Relaxed structures: TaWC

Biaxial strain was applied to TaWC in the (001) plane. Positive strain is tensile. Indices refer to the conventional cell of the ordered crystal (C2/m). The atoms and the rest of the lattice relaxed, so that the only stress is the imposed one.

TaWC (C2/m), -1.2% biaxial strain in the (001) plane, relaxed in PBE (GPAW):
{"group": "C2/m", "cell": {"a": 10.832, "b": 3.055, "c": 5.384, "beta": 118.49}, "sites": [["C", "4i", 0.2498, 0.5, 0.7519], ["Ta", "4i", 0.1192, 0, 0.7937], ["W", "4i", 0.1286, 0.5, 0.2996]]}

TaWC (C2/m), -2.4% biaxial strain in the (001) plane, relaxed in PBE (GPAW):
{"group": "C2/m", "cell": {"a": 10.701, "b": 3.017, "c": 5.392, "beta": 117.74}, "sites": [["C", "4i", 0.2495, 0.5, 0.7523], ["Ta", "4i", 0.1183, 0, 0.7966], ["W", "4i", 0.1288, 0.5, 0.3033]]}

TaWC (C2/m), -3.6% biaxial strain in the (001) plane, relaxed in PBE (GPAW):
{"group": "C2/m", "cell": {"a": 10.569, "b": 2.98, "c": 5.401, "beta": 116.84}, "sites": [["C", "4i", 0.249, 0.5, 0.7528], ["Ta", "4i", 0.1176, 0, 0.8006], ["W", "4i", 0.1293, 0.5, 0.3078]]}

TaWC (C2/m), -3.6% biaxial strain in the (001) plane, other dimensions held, relaxed in PBE (GPAW):
{"group": "C2/m", "cell": {"a": 10.569, "b": 2.98, "c": 5.332, "beta": 118.26}, "sites": [["C", "4i", 0.2497, 0.5, 0.7522], ["Ta", "4i", 0.1177, 0, 0.7942], ["W", "4i", 0.1271, 0.5, 0.2999]]}
